Relaxed structures: LiScF4

Hydrostatic pressure was applied to LiScF4. The atoms and the lattice relaxed at each pressure.

LiScF4 (R-3m), at 2.5 GPa, relaxed in PBE (Quantum ESPRESSO):
{"group": "R-3m", "cell": {"a": 3.69, "c": 16.863}, "sites": [["F", "6c", 0, 0, 0.1354], ["F", "6c", 0, 0, 0.3824], ["Li", "3a", 0, 0, 0], ["Sc", "3b", 0, 0, 0.5]]}

LiScF4 (R-3m), at 5 GPa, relaxed in PBE (Quantum ESPRESSO):
{"group": "R-3m", "cell": {"a": 3.666, "c": 16.545}, "sites": [["F", "6c", 0, 0, 0.1343], ["F", "6c", 0, 0, 0.3807], ["Li", "3a", 0, 0, 0], ["Sc", "3b", 0, 0, 0.5]]}

LiScF4 (R-3m), at 7.5 GPa, relaxed in PBE (Quantum ESPRESSO):
{"group": "R-3m", "cell": {"a": 3.645, "c": 16.273}, "sites": [["F", "6c", 0, 0, 0.1334], ["F", "6c", 0, 0, 0.3792], ["Li", "3a", 0, 0, 0], ["Sc", "3b", 0, 0, 0.5]]}
